Relaxed structures: KCN

In KCN, every K atom was replaced by Na, Rb or Cs. Each began in the structure of KCN, and the atoms and the lattice relaxed within its symmetry.

KCN (R3m), unstable to distortion according to a learned potential, relaxed in BEEF-vdW (VASP):
{"group": "R3m", "cell": {"a": 5.536, "c": 7.15}, "sites": [["C", "3a", 0, 0, 0.5608], ["K", "3a", 0, 0, 0.991], ["N", "3a", 0, 0, 0.3958]]}

NaCN (R3m), unstable to distortion according to a learned potential, relaxed in HSE06 (VASP):
{"group": "R3m", "cell": {"a": 5.329, "c": 6.032}, "sites": [["C", "3a", 0, 0, 0.6054], ["N", "3a", 0, 0, 0.4116], ["Na", "3a", 0, 0, 0.0208]]}

NaCN (R3m), unstable to distortion according to a learned potential, relaxed in PBEsol (GPAW):
{"group": "R3m", "cell": {"a": 5.137, "c": 6.059}, "sites": [["C", "3a", 0, 0, 0.6058], ["N", "3a", 0, 0, 0.4117], ["Na", "3a", 0, 0, 0.0203]]}

NaCN (R3m), unstable to distortion according to a learned potential, relaxed in r2SCAN (VASP):
{"group": "R3m", "cell": {"a": 5.142, "c": 6.079}, "sites": [["C", "3a", 0, 0, 0.6047], ["N", "3a", 0, 0, 0.4117], ["Na", "3a", 0, 0, 0.0214]]}

NaCN (R3m), unstable to distortion according to a learned potential, relaxed in BEEF-vdW (VASP):
{"group": "R3m", "cell": {"a": 5.39, "c": 6.065}, "sites": [["C", "3a", 0, 0, 0.5758], ["N", "3a", 0, 0, 0.3817], ["Na", "3a", 0, 0, 0.9902]]}

RbCN (R3m), relaxed in PBEsol (GPAW):
{"group": "R3m", "cell": {"a": 5.438, "c": 7.38}, "sites": [["C", "3a", 0, 0, 0.5582], ["N", "3a", 0, 0, 0.3985], ["Rb", "3a", 0, 0, 0.9909]]}

RbCN (R3m), relaxed in r2SCAN (VASP):
{"group": "R3m", "cell": {"a": 5.502, "c": 7.463}, "sites": [["C", "3a", 0, 0, 0.5566], ["N", "3a", 0, 0, 0.3992], ["Rb", "3a", 0, 0, 0.9918]]}

RbCN (R3m), relaxed in BEEF-vdW (VASP):
{"group": "R3m", "cell": {"a": 5.744, "c": 7.556}, "sites": [["C", "3a", 0, 0, 0.5563], ["N", "3a", 0, 0, 0.4002], ["Rb", "3a", 0, 0, 0.9911]]}

CsCN (R3m), relaxed in PBEsol (GPAW):
{"group": "R3m", "cell": {"a": 5.668, "c": 7.797}, "sites": [["C", "3a", 0, 0, 0.5542], ["Cs", "3a", 0, 0, 0.9904], ["N", "3a", 0, 0, 0.403]]}

CsCN (R3m), relaxed in r2SCAN (VASP):
{"group": "R3m", "cell": {"a": 5.773, "c": 7.913}, "sites": [["C", "3a", 0, 0, 0.5523], ["Cs", "3a", 0, 0, 0.9916], ["N", "3a", 0, 0, 0.4037]]}

CsCN (R3m), relaxed in LDA (VASP):
{"group": "R3m", "cell": {"a": 5.502, "c": 7.664}, "sites": [["C", "3a", 0, 0, 0.5552], ["Cs", "3a", 0, 0, 0.9906], ["N", "3a", 0, 0, 0.4019]]}

CsCN (R3m), relaxed in BEEF-vdW (VASP):
{"group": "R3m", "cell": {"a": 6.028, "c": 8.026}, "sites": [["C", "3a", 0, 0, 0.5518], ["Cs", "3a", 0, 0, 0.9911], ["N", "3a", 0, 0, 0.4047]]}

RbCN (R3m), held on the lattice of KCN, relaxed in HSE06 (VASP):
{"group": "R3m", "cell": {"a": 5.438, "c": 7.054}, "sites": [["C", "3a", 0, 0, 0.5618], ["N", "3a", 0, 0, 0.3961], ["Rb", "3a", 0, 0, 0.9898]]}

RbCN (R3m), held on the lattice of KCN, relaxed in PBEsol (GPAW):
{"group": "R3m", "cell": {"a": 5.266, "c": 7.004}, "sites": [["C", "3a", 0, 0, 0.563], ["N", "3a", 0, 0, 0.3952], ["Rb", "3a", 0, 0, 0.9894]]}

RbCN (R3m), held on the lattice of KCN, relaxed in r2SCAN (VASP):
{"group": "R3m", "cell": {"a": 5.312, "c": 7.078}, "sites": [["C", "3a", 0, 0, 0.5617], ["N", "3a", 0, 0, 0.396], ["Rb", "3a", 0, 0, 0.9899]]}

RbCN (R3m), held on the lattice of KCN, relaxed in BEEF-vdW (VASP):
{"group": "R3m", "cell": {"a": 5.536, "c": 7.151}, "sites": [["C", "3a", 0, 0, 0.5613], ["N", "3a", 0, 0, 0.3967], ["Rb", "3a", 0, 0, 0.9896]]}
